Relaxed structures: Hg5Zn3Te8

In Hg5Zn3Te8, one Te atom in 16 (site 2 of 8) was replaced by As, I or Bi. All runs used one cell of 32 atoms, in which the atoms and the lattice relaxed.

Hg5Zn3Te8 (P1), relaxed in r2SCAN (our DFT code):
32
Lattice="0.0005 -9.0306 -0.0006 9.873 -2.2582 -0.0009 0.5186 2.2583 11.7422" pbc="T T T"
Te 4.603 -6.773 1.138
Te 4.603 -2.257 1.138
Hg 6.264 -9.029 1.508
Hg 6.264 -4.514 1.508
Te 0.845 -4.513 2.638
Te 0.845 0.002 2.638
Hg 2.493 -6.769 3.013
Hg 2.493 -2.254 3.013
Te 7.41 -9.032 4.11
Te 7.41 -4.516 4.11
Zn 8.819 -6.774 4.492
Zn 8.819 -2.258 4.493
Te 3.535 -6.771 5.635
Te 3.535 -2.256 5.635
Hg 5.221 -4.512 5.924
Hg 5.22 0.003 5.924
Te 9.903 -6.775 6.949
Te 9.903 -2.259 6.949
Zn 1.48 -6.774 7.319
Zn 1.48 -2.258 7.319
Te 6.486 -4.519 8.458
Te 6.486 -0.004 8.459
Zn 7.903 -6.777 8.723
Zn 7.902 -2.261 8.723
Te 2.574 -6.774 9.74
Te 2.573 -2.259 9.74
Hg 4.237 -4.515 10.184
Hg 4.237 0 10.184
Te 8.767 -6.773 11.221
Te 8.767 -2.257 11.221
Hg 0.518 -6.771 11.68
Hg 0.518 -2.256 11.68

Hg5Zn3Te8 (P1), relaxed in PBEsol (our DFT code):
32
Lattice="0.001 -8.9492 -0.0015 9.7913 -2.2384 0.0013 0.517 2.2391 11.6448" pbc="T T T"
Te 4.567 -6.712 1.127
Te 4.566 -2.237 1.128
Hg 6.215 -8.948 1.493
Hg 6.215 -4.473 1.494
Te 0.844 -4.472 2.614
Te 0.843 0.002 2.614
Hg 2.481 -6.708 2.989
Hg 2.48 -2.234 2.99
Te 7.348 -8.95 4.072
Te 7.347 -4.475 4.073
Zn 8.746 -6.712 4.455
Zn 8.746 -2.238 4.456
Te 3.512 -6.71 5.587
Te 3.512 -2.236 5.588
Hg 5.183 -4.471 5.877
Hg 5.183 0.003 5.877
Te 9.824 -6.714 6.891
Te 9.824 -2.239 6.892
Zn 1.469 -6.712 7.256
Zn 1.469 -2.237 7.256
Te 6.428 -4.479 8.393
Te 6.428 -0.004 8.394
Zn 7.837 -6.715 8.648
Zn 7.837 -2.241 8.648
Te 2.553 -6.712 9.662
Te 2.553 -2.237 9.663
Hg 4.198 -4.473 10.105
Hg 4.198 0.001 10.105
Te 8.696 -6.711 11.13
Te 8.696 -2.237 11.131
Hg 0.516 -6.709 11.586
Hg 0.516 -2.234 11.587

Hg5Zn3Te8 (P1), relaxed in SOGGA (VASP):
32
Lattice="0.001 -8.9163 -0.0008 9.7521 -2.2302 0.0011 0.5145 2.2301 11.6007" pbc="T T T"
Te 4.547 -6.687 1.124
Te 4.547 -2.228 1.124
Hg 6.191 -8.914 1.486
Hg 6.19 -4.456 1.487
Te 0.838 -4.456 2.605
Te 0.837 0.002 2.605
Hg 2.469 -6.684 2.98
Hg 2.468 -2.226 2.981
Te 7.317 -8.919 4.056
Te 7.317 -4.461 4.057
Zn 8.708 -6.69 4.44
Zn 8.707 -2.232 4.44
Te 3.498 -6.686 5.568
Te 3.497 -2.228 5.568
Hg 5.162 -4.454 5.854
Hg 5.161 0.004 5.855
Te 9.786 -6.692 6.864
Te 9.786 -2.234 6.864
Zn 1.461 -6.691 7.23
Zn 1.461 -2.233 7.23
Te 6.404 -4.462 8.361
Te 6.404 -0.004 8.361
Zn 7.806 -6.691 8.614
Zn 7.806 -2.233 8.614
Te 2.545 -6.686 9.626
Te 2.544 -2.228 9.626
Hg 4.184 -4.455 10.066
Hg 4.183 0.003 10.067
Te 8.662 -6.686 11.088
Te 8.661 -2.228 11.088
Hg 0.516 -6.683 11.543
Hg 0.515 -2.225 11.543

Hg5Zn3Te8 (P1), relaxed in HSE06 (our DFT code):
32
Lattice="-0.0011 -9.0482 0 9.8816 -2.2608 0.0022 0.523 2.2621 11.7524" pbc="T T T"
Te 4.618 -6.785 1.136
Te 4.618 -2.261 1.136
Hg 6.265 -9.048 1.505
Hg 6.265 -4.524 1.505
Te 0.871 -4.523 2.633
Te 0.872 0.001 2.633
Hg 2.508 -6.786 3.008
Hg 2.509 -2.262 3.008
Te 7.404 -9.046 4.106
Te 7.404 -4.522 4.106
Zn 8.83 -6.785 4.488
Zn 8.83 -2.261 4.488
Te 3.553 -6.785 5.627
Te 3.554 -2.261 5.627
Hg 5.227 -4.524 5.925
Hg 5.227 0 5.925
Te 9.909 -6.784 6.962
Te 9.91 -2.26 6.962
Zn 1.491 -6.786 7.327
Zn 1.492 -2.262 7.327
Te 6.463 -4.524 8.469
Te 6.464 0 8.469
Zn 7.896 -6.786 8.743
Zn 7.897 -2.262 8.743
Te 2.58 -6.786 9.768
Te 2.58 -2.262 9.768
Hg 4.228 -4.524 10.207
Hg 4.229 0 10.207
Te 8.785 -6.785 11.25
Te 8.786 -2.261 11.25
Hg 10.399 -9.048 11.7
Hg 10.399 -4.524 11.7

As substituting for Te (site 2 of 8) in Hg5Zn3Te8 (P1), 1 in 16, relaxed in r2SCAN (our DFT code):
32
Lattice="-0.0009 -8.9087 0.0051 9.8938 -2.2262 0.0231 0.5469 2.2206 11.6806" pbc="T T T"
As 4.637 -6.684 1.152
Te 4.668 -2.226 1.157
Hg 6.188 -8.715 1.505
Hg 6.179 -4.647 1.508
Te 0.862 -4.495 2.618
Te 0.883 0.036 2.633
Hg 2.7 -6.668 2.817
Hg 2.508 -2.241 2.945
Te 7.413 -8.912 4.092
Te 7.427 -4.459 4.087
Zn 8.841 -6.69 4.493
Zn 8.847 -2.226 4.48
Te 3.526 -6.681 5.563
Te 3.55 -2.234 5.585
Hg 5.237 -8.89 5.922
Hg 5.25 -4.475 5.922
Te 9.926 -6.685 6.942
Te 9.931 -2.233 6.938
Zn 1.5 -6.683 7.273
Zn 1.509 -2.235 7.27
Te 6.49 -0.007 8.446
Te 6.473 -4.46 8.462
Zn 7.922 -6.676 8.709
Zn 7.926 -2.244 8.701
Te 2.618 -6.647 9.688
Te 2.618 -2.27 9.689
Hg 4.23 -0.003 10.199
Hg 4.345 -4.454 10.413
Te 8.788 -6.698 11.206
Te 8.784 -2.221 11.204
Hg 0.584 -6.695 11.635
Hg 0.552 -2.224 11.598

As substituting for Te (site 2 of 8) in Hg5Zn3Te8 (P1), 1 in 16, relaxed in PBEsol (our DFT code):
32
Lattice="-0.0006 -8.8355 0.0054 9.8011 -2.2082 0.0226 0.5413 2.202 11.5761" pbc="T T T"
As 4.591 -6.628 1.141
Te 4.624 -2.208 1.146
Hg 6.13 -8.655 1.489
Hg 6.123 -4.597 1.489
Te 0.858 -4.457 2.594
Te 0.877 0.037 2.606
Hg 2.666 -6.615 2.807
Hg 2.486 -2.22 2.926
Te 7.342 -8.839 4.049
Te 7.353 -4.423 4.044
Zn 8.763 -2.209 4.439
Zn 8.757 -6.635 4.451
Te 3.5 -6.627 5.515
Te 3.523 -2.215 5.537
Hg 5.193 -8.819 5.868
Hg 5.205 -4.437 5.866
Te 9.837 -6.631 6.878
Te 9.841 -2.215 6.874
Zn 1.488 -6.629 7.211
Zn 1.494 -2.216 7.209
Te 6.408 -4.425 8.388
Te 6.427 -0.008 8.373
Zn 7.848 -6.622 8.628
Zn 7.851 -2.227 8.62
Te 2.595 -6.592 9.607
Te 2.594 -2.253 9.608
Hg 4.189 -0.004 10.107
Hg 4.298 -4.419 10.307
Te 8.703 -6.642 11.108
Te 8.701 -2.204 11.105
Hg 0.571 -6.638 11.53
Hg 0.544 -2.207 11.5

As substituting for Te (site 2 of 8) in Hg5Zn3Te8 (P1), 1 in 16, relaxed in SOGGA (VASP):
32
Lattice="-0.0006 -8.7994 0.0058 9.7644 -2.1992 0.0225 0.5391 2.1924 11.5324" pbc="T T T"
As 4.571 -6.6 1.138
Te 4.609 -2.199 1.144
Hg 6.11 -8.619 1.483
Hg 6.105 -4.577 1.48
Te 0.851 -4.439 2.585
Te 0.872 0.038 2.598
Hg 2.653 -6.586 2.802
Hg 2.476 -2.21 2.916
Te 7.312 -8.807 4.034
Te 7.324 -4.408 4.028
Zn 8.721 -6.612 4.436
Zn 8.727 -2.205 4.424
Te 3.485 -6.599 5.496
Te 3.508 -2.206 5.517
Hg 5.172 -8.783 5.846
Hg 5.185 -4.418 5.844
Te 9.804 -2.21 6.848
Te 9.8 -6.607 6.852
Zn 1.48 -6.607 7.185
Zn 1.487 -2.212 7.183
Te 6.402 -0.008 8.341
Te 6.386 -4.406 8.356
Zn 7.819 -6.596 8.594
Zn 7.823 -2.215 8.586
Te 2.589 -6.563 9.57
Te 2.586 -2.244 9.572
Hg 4.175 -0.003 10.07
Hg 4.285 -4.399 10.263
Te 8.67 -6.615 11.066
Te 8.67 -2.192 11.063
Hg 0.574 -6.608 11.487
Hg 0.544 -2.197 11.456

As substituting for Te (site 2 of 8) in Hg5Zn3Te8 (P1), 1 in 16, relaxed in HSE06 (our DFT code):
32
Lattice="-0.0016 -8.9731 -0.0027 9.8799 -2.2415 0.0189 0.5437 2.2469 11.6658" pbc="T T T"
As 4.639 -6.729 1.141
Te 4.67 -2.242 1.147
Hg 6.151 -8.788 1.48
Hg 6.148 -4.671 1.491
Te 0.89 -4.518 2.607
Te 0.908 0.035 2.619
Hg 2.691 -6.719 2.806
Hg 2.513 -2.253 2.933
Te 7.398 -8.968 4.063
Te 7.406 -4.483 4.067
Zn 8.828 -6.731 4.465
Zn 8.833 -2.236 4.455
Te 3.548 -6.725 5.544
Te 3.566 -2.242 5.568
Hg 5.234 -8.955 5.89
Hg 5.238 -4.502 5.897
Te 9.916 -6.724 6.928
Te 9.919 -2.239 6.927
Zn 1.505 -6.725 7.26
Zn 1.513 -2.243 7.265
Te 6.444 -4.482 8.444
Te 6.46 0.005 8.433
Zn 7.899 -6.716 8.7
Zn 7.9 -2.249 8.695
Te 2.614 -6.691 9.694
Te 2.616 -2.274 9.7
Hg 4.208 0.003 10.185
Hg 4.318 -4.484 10.385
Te 8.782 -6.732 11.204
Te 8.778 -2.231 11.206
Hg 0.556 -6.736 11.614
Hg 10.417 -4.475 11.609

I substituting for Te (site 2 of 8) in Hg5Zn3Te8 (P1), 1 in 16, relaxed in r2SCAN (our DFT code):
32
Lattice="-0.0486 -9.0493 -0.0113 9.9365 -2.2092 0.0046 0.5445 2.2798 11.8533" pbc="T T T"
I 4.536 -6.747 1.143
Te 4.557 -2.215 1.135
Hg 6.416 -4.298 1.524
Hg 6.424 -9.264 1.566
Te 0.816 -0.034 2.642
Te 0.819 -4.476 2.664
Hg 2.531 -2.261 3.123
Hg 2.24 -6.81 3.272
Te 7.431 -8.967 4.178
Te 7.439 -4.455 4.165
Zn 8.871 -6.708 4.538
Zn 8.884 -2.202 4.545
Te 3.555 -6.757 5.726
Te 3.545 -2.226 5.734
Hg 5.252 -4.487 5.98
Hg 5.276 -0.01 5.993
Te 9.96 -6.709 7.006
Te 9.974 -2.181 7.009
Zn 1.469 -6.775 7.389
Zn 1.468 -2.236 7.402
Te 6.571 -4.448 8.51
Te 6.576 0.078 8.52
Zn 7.958 -6.73 8.775
Zn 7.983 -2.176 8.802
Te 2.535 -6.802 9.826
Te 2.572 -2.194 9.825
Hg 4.151 -4.519 9.928
Hg 4.336 0.007 10.236
Te 8.794 -6.697 11.291
Te 8.852 -2.232 11.303
Hg 0.554 -2.305 11.815
Hg 10.433 0.065 11.778

I substituting for Te (site 2 of 8) in Hg5Zn3Te8 (P1), 1 in 16, relaxed in PBEsol (our DFT code):
32
Lattice="-0.0521 -8.9776 -0.0136 9.832 -2.1873 0.0017 0.5372 2.2652 11.7246" pbc="T T T"
I 4.499 -6.696 1.126
Te 4.51 -2.199 1.122
Hg 6.333 -9.165 1.533
Hg 6.328 -4.29 1.51
Te 0.817 -4.443 2.627
Te 0.815 -0.024 2.613
Hg 2.493 -2.239 3.08
Hg 2.259 -6.752 3.195
Te 7.345 -8.89 4.122
Te 7.359 -4.414 4.118
Zn 8.774 -6.653 4.481
Zn 8.787 -2.178 4.49
Te 3.519 -6.697 5.657
Te 3.513 -2.206 5.664
Hg 5.193 -4.451 5.919
Hg 5.217 0 5.924
Te 9.853 -6.651 6.924
Te 9.871 -2.157 6.93
Zn 1.446 -6.72 7.299
Zn 1.452 -2.22 7.317
Te 6.494 -4.407 8.423
Te 6.493 0.081 8.432
Zn 7.863 -6.674 8.674
Zn 7.891 -2.156 8.696
Te 2.504 -6.737 9.72
Te 2.545 -2.179 9.725
Hg 4.121 -4.48 9.881
Hg 4.266 0.015 10.129
Te 8.706 -6.639 11.168
Te 8.749 -2.2 11.18
Hg 0.531 -2.267 11.68
Hg 10.326 0.065 11.653

I substituting for Te (site 2 of 8) in Hg5Zn3Te8 (P1), 1 in 16, relaxed in SOGGA (VASP):
32
Lattice="-0.053 -8.9466 -0.0134 9.7903 -2.1786 0 0.5332 2.2573 11.679" pbc="T T T"
I 4.478 -6.672 1.122
Te 4.486 -2.19 1.119
Hg 6.303 -9.132 1.523
Hg 6.296 -4.277 1.5
Te 0.812 -4.426 2.617
Te 0.808 -0.023 2.602
Hg 2.477 -2.229 3.073
Hg 2.25 -6.728 3.181
Te 7.312 -8.857 4.105
Te 7.326 -4.398 4.1
Zn 8.733 -6.629 4.463
Zn 8.744 -2.169 4.471
Te 3.505 -6.674 5.637
Te 3.497 -2.198 5.647
Hg 5.17 -4.435 5.896
Hg 5.194 0.001 5.901
Te 9.814 -6.628 6.894
Te 9.83 -2.149 6.898
Zn 1.438 -6.699 7.272
Zn 1.44 -2.213 7.291
Te 6.47 -4.392 8.39
Te 6.467 0.081 8.398
Zn 7.831 -6.652 8.635
Zn 7.859 -2.148 8.658
Te 2.493 -6.716 9.684
Te 2.534 -2.17 9.688
Hg 4.103 -4.464 9.839
Hg 4.25 0.016 10.089
Te 8.666 -6.614 11.121
Te 8.71 -2.192 11.135
Hg 0.528 -2.259 11.635
Hg 10.279 0.066 11.605

I substituting for Te (site 2 of 8) in Hg5Zn3Te8 (P1), 1 in 16, relaxed in HSE06 (our DFT code):
32
Lattice="-0.0258 -9.0829 -0.0027 9.9508 -2.2425 0.0067 0.5393 2.2757 11.8579" pbc="T T T"
Te 4.592 -2.248 1.137
I 4.587 -6.792 1.15
Hg 6.44 -4.329 1.538
Hg 6.445 -9.296 1.565
Te 0.852 -0.035 2.638
Te 0.859 -4.498 2.656
Hg 2.549 -2.266 3.109
Hg 2.274 -6.825 3.261
Te 7.45 -9.041 4.176
Te 7.452 -4.511 4.166
Zn 8.902 -6.773 4.534
Zn 8.904 -2.245 4.539
Te 3.585 -6.798 5.715
Te 3.571 -2.252 5.718
Hg 5.263 -4.513 5.985
Hg 5.274 -0.013 5.992
Te 9.977 -6.774 7.02
Te 9.982 -2.231 7.02
Zn 1.489 -6.812 7.396
Zn 1.484 -2.258 7.402
Te 6.551 -4.506 8.53
Te 6.546 0.037 8.532
Zn 7.96 -6.795 8.798
Zn 7.972 -2.223 8.816
Te 2.56 -6.84 9.853
Te 2.578 -2.217 9.851
Hg 4.145 -4.538 9.963
Hg 4.317 0.003 10.258
Te 8.832 -6.762 11.323
Te 8.869 -2.264 11.33
Hg 10.426 -9.046 11.789
Hg 0.539 -2.302 11.822

Bi substituting for Te (site 2 of 8) in Hg5Zn3Te8 (P1), 1 in 16, relaxed in r2SCAN (our DFT code):
32
Lattice="-0.0013 -8.9432 0.0091 9.9866 -2.2344 0.0327 0.5621 2.2241 11.7495" pbc="T T T"
Bi 4.635 -6.708 1.182
Te 4.692 -2.24 1.162
Hg 6.403 -4.532 1.527
Hg 6.395 -8.885 1.558
Te 0.809 -4.465 2.638
Te 0.837 -0.019 2.663
Hg 2.506 -6.698 3.004
Hg 2.532 -2.258 2.983
Te 7.511 -8.963 4.182
Te 7.491 -4.47 4.172
Zn 8.914 -6.705 4.553
Zn 8.927 -2.255 4.556
Te 3.575 -2.24 5.624
Te 3.562 -6.718 5.657
Hg 5.268 -4.486 5.956
Hg 5.286 0.003 5.963
Te 10.033 -6.714 6.996
Te 10.031 -2.243 6.993
Zn 1.502 -6.721 7.332
Zn 1.517 -2.237 7.308
Te 6.579 -4.48 8.47
Te 6.57 -0.011 8.492
Zn 8.013 -2.249 8.75
Zn 8.014 -6.712 8.761
Te 2.664 -6.707 9.719
Te 2.623 -2.242 9.722
Hg 4.306 -0.017 10.236
Hg 4.342 -4.453 10.267
Te 8.932 -2.205 11.24
Te 8.926 -6.749 11.254
Hg 0.664 -6.711 11.693
Hg 10.539 -4.475 11.685

Bi substituting for Te (site 2 of 8) in Hg5Zn3Te8 (P1), 1 in 16, relaxed in PBEsol (our DFT code):
32
Lattice="-0.002 -8.8774 0.0109 9.8884 -2.2172 0.0298 0.5531 2.2053 11.6478" pbc="T T T"
Te 4.646 -2.221 1.149
Bi 4.582 -6.659 1.162
Hg 6.327 -8.83 1.54
Hg 6.332 -4.485 1.508
Te 0.814 -4.434 2.619
Te 0.834 -0.017 2.637
Hg 2.481 -6.653 3
Hg 2.512 -2.236 2.964
Te 7.433 -8.897 4.137
Te 7.412 -4.44 4.124
Zn 8.824 -6.656 4.508
Zn 8.836 -2.24 4.51
Te 3.535 -6.671 5.615
Te 3.546 -2.223 5.578
Hg 5.22 -4.451 5.899
Hg 5.241 -0.001 5.91
Te 9.935 -6.665 6.932
Te 9.933 -2.228 6.928
Zn 1.499 -2.222 7.247
Zn 1.484 -6.673 7.272
Te 6.507 -4.449 8.397
Te 6.501 -0.013 8.422
Zn 7.931 -6.665 8.682
Zn 7.931 -2.234 8.671
Te 2.631 -6.661 9.644
Te 2.594 -2.225 9.646
Hg 4.258 -0.017 10.147
Hg 4.282 -4.425 10.153
Te 8.841 -2.196 11.145
Te 8.833 -6.696 11.159
Hg 0.635 -6.663 11.597
Hg 10.435 -4.445 11.598

Bi substituting for Te (site 2 of 8) in Hg5Zn3Te8 (P1), 1 in 16, relaxed in SOGGA (VASP):
32
Lattice="-0.0021 -8.8384 0.0114 9.8543 -2.2073 0.0302 0.5517 2.1949 11.6039" pbc="T T T"
Te 4.635 -2.212 1.146
Bi 4.554 -6.629 1.159
Hg 6.305 -8.786 1.534
Hg 6.312 -4.471 1.5
Te 0.806 -4.411 2.609
Te 0.83 -0.019 2.628
Hg 2.46 -6.621 2.998
Hg 2.507 -2.227 2.95
Te 7.407 -8.861 4.122
Te 7.384 -4.422 4.109
Zn 8.79 -6.629 4.494
Zn 8.803 -2.234 4.495
Te 3.523 -6.642 5.597
Te 3.534 -2.214 5.558
Hg 5.2 -4.431 5.879
Hg 5.223 -0.002 5.886
Te 9.903 -6.639 6.907
Te 9.9 -2.221 6.901
Zn 1.476 -6.648 7.246
Zn 1.493 -2.216 7.22
Te 6.489 -4.43 8.365
Te 6.48 -0.013 8.389
Zn 7.906 -6.639 8.65
Zn 7.907 -2.223 8.639
Te 2.628 -6.631 9.607
Te 2.589 -2.214 9.609
Hg 4.271 -4.403 10.107
Hg 4.249 -0.016 10.112
Te 8.802 -6.667 11.119
Te 8.813 -2.182 11.104
Hg 0.641 -6.631 11.554
Hg 10.4 -4.425 11.551

Bi substituting for Te (site 2 of 8) in Hg5Zn3Te8 (P1), 1 in 16, relaxed in HSE06 (our DFT code):
32
Lattice="-0.0008 -8.9597 -0.002 9.9735 -2.239 0.0168 0.5456 2.2428 11.7947" pbc="T T T"
Bi 4.655 -6.715 1.137
Te 4.663 -2.24 1.147
Hg 6.401 -8.944 1.532
Hg 6.408 -4.494 1.52
Te 0.843 -4.481 2.647
Te 0.859 0.003 2.668
Hg 2.568 -6.712 2.988
Hg 2.519 -2.25 3.012
Te 7.473 -8.965 4.164
Te 7.467 -4.467 4.152
Zn 8.909 -6.71 4.532
Zn 8.92 -2.243 4.545
Te 3.575 -2.237 5.636
Te 3.554 -6.721 5.662
Hg 5.26 -4.494 5.942
Hg 5.268 0.013 5.97
Te 9.999 -6.716 7.003
Te 10 -2.236 7.007
Zn 1.512 -2.234 7.34
Zn 1.501 -6.722 7.361
Te 6.523 -4.476 8.474
Te 6.519 0.001 8.514
Zn 7.975 -6.71 8.779
Zn 7.974 -2.246 8.773
Te 2.625 -6.713 9.781
Te 2.599 -2.24 9.782
Hg 4.267 -0.007 10.247
Hg 4.309 -4.467 10.277
Te 8.905 -6.74 11.285
Te 8.907 -2.211 11.277
Hg 0.547 -2.236 11.732
Hg 0.621 -6.72 11.753
